Relaxed structures: SrPd2P2

In SrPd2P2, every Pd atom was replaced by Ru or Rh. Each began in the structure of SrPd2P2, and the atoms and the lattice relaxed within its symmetry.

SrRu2P2 (I4/mmm), relaxed in PBEsol (VASP):
{"group": "I4/mmm", "cell": {"a": 4.019, "c": 11.011}, "sites": [["P", "4e", 0, 0, 0.3529], ["Ru", "4d", 0, 0.5, 0.25], ["Sr", "2a", 0, 0, 0]]}

SrRu2P2 (I4/mmm), relaxed in LDA (GPAW):
{"group": "I4/mmm", "cell": {"a": 3.996, "c": 10.836}, "sites": [["P", "4e", 0, 0, 0.3542], ["Ru", "4d", 0, 0.5, 0.25], ["Sr", "2a", 0, 0, 0]]}

SrRh2P2 (I4/mmm), relaxed in LDA (GPAW):
{"group": "I4/mmm", "cell": {"a": 3.891, "c": 11.568}, "sites": [["P", "4e", 0, 0, 0.3611], ["Rh", "4d", 0, 0.5, 0.25], ["Sr", "2a", 0, 0, 0]]}
